Relaxed structures: GaAl5As6

In GaAl5As6, one As atom in 12 (site 2 of 4) was replaced by P, Sn or Sb. All runs used one cell of 24 atoms, in which the atoms and the lattice relaxed.

P substituting for As (site 2 of 4) in GaAl5As6 (Pmm2), 1 in 12, relaxed in PBEsol (VASP):
{"group": "Amm2", "cell": {"a": 12.019, "b": 8.005, "c": 11.307}, "sites": [["Al", "2a", 0, 0, 0.0003], ["Al", "2a", 0, 0, 0.5008], ["Al", "4c", 0.334, 0, 0.9995], ["Al", "4c", 0.3391, 0, 0.5023], ["Al", "8f", 0.1676, 0.2497, 0.2505], ["As", "2b", 0.5, 0, 0.1251], ["As", "4c", 0.1671, 0, 0.1248], ["As", "4c", 0.169, 0, 0.6246], ["As", "4d", 0, 0.2499, 0.375], ["As", "8f", 0.3352, 0.2495, 0.375], ["Ga", "4e", 0.5, 0.2445, 0.7467], ["P", "2b", 0.5, 0, 0.6257]]}

P substituting for As (site 2 of 4) in GaAl5As6 (Pmm2), 1 in 12, relaxed in PBE (CP2K):
{"group": "Amm2", "cell": {"a": 12.142, "b": 8.094, "c": 11.43}, "sites": [["Al", "2a", 0, 0, 0.0012], ["Al", "2a", 0, 0, 0.501], ["Al", "4c", 0.3335, 0, 0.0001], ["Al", "4c", 0.3382, 0, 0.5012], ["Al", "8f", 0.1672, 0.25, 0.2509], ["As", "2b", 0.5, 0, 0.1244], ["As", "4c", 0.1669, 0, 0.1257], ["As", "4c", 0.1688, 0, 0.625], ["As", "4d", 0, 0.2497, 0.8758], ["As", "8f", 0.3345, 0.2496, 0.8752], ["Ga", "4e", 0.5, 0.2419, 0.7456], ["P", "2b", 0.5, 0, 0.6223]]}

Sn substituting for As (site 2 of 4) in GaAl5As6 (Pmm2), 1 in 12, relaxed in PBE (CP2K):
{"group": "Amm2", "cell": {"a": 12.24, "b": 8.114, "c": 11.705}, "sites": [["Al", "2a", 0, 0, 0.497], ["Al", "2a", 0, 0, 0.9999], ["Al", "4c", 0.3197, 0, 0.4941], ["Al", "4c", 0.3315, 0, 0.002], ["Al", "8f", 0.1647, 0.2488, 0.7485], ["As", "2b", 0.5, 0, 0.1253], ["As", "4c", 0.161, 0, 0.6253], ["As", "4c", 0.1653, 0, 0.1257], ["As", "4d", 0, 0.2493, 0.8748], ["As", "8f", 0.3277, 0.2488, 0.8756], ["Ga", "4e", 0.5, 0.2454, 0.2593], ["Sn", "2b", 0.5, 0, 0.6187]]}

Sb substituting for As (site 2 of 4) in GaAl5As6 (Pmm2), 1 in 12, relaxed in PBEsol (VASP):
{"group": "Amm2", "cell": {"a": 12.141, "b": 8.088, "c": 11.417}, "sites": [["Al", "2a", 0, 0, 0.4981], ["Al", "2a", 0, 0, 0.9993], ["Al", "4c", 0.3218, 0, 0.4953], ["Al", "4c", 0.3329, 0, 0.0013], ["Al", "8f", 0.1656, 0.2493, 0.7487], ["As", "2b", 0.5, 0, 0.1261], ["As", "4c", 0.1621, 0, 0.6252], ["As", "4c", 0.166, 0, 0.1249], ["As", "4d", 0, 0.2498, 0.8745], ["As", "8f", 0.3304, 0.2491, 0.8752], ["Ga", "4e", 0.5, 0.24, 0.2569], ["Sb", "2b", 0.5, 0, 0.6245]]}

Sb substituting for As (site 2 of 4) in GaAl5As6 (Pmm2), 1 in 12, relaxed in PBE (CP2K):
{"group": "Amm2", "cell": {"a": 12.274, "b": 8.179, "c": 11.546}, "sites": [["Al", "2a", 0, 0, 0.0001], ["Al", "2a", 0, 0, 0.4992], ["Al", "4c", 0.3211, 0, 0.495], ["Al", "4c", 0.3319, 0, 0.001], ["Al", "8f", 0.1652, 0.2493, 0.7494], ["As", "2b", 0.5, 0, 0.1239], ["As", "4c", 0.1622, 0, 0.6258], ["As", "4c", 0.1658, 0, 0.1257], ["As", "4d", 0, 0.2499, 0.8755], ["As", "8f", 0.3298, 0.2492, 0.8753], ["Ga", "4e", 0.5, 0.2405, 0.2549], ["Sb", "2b", 0.5, 0, 0.6219]]}
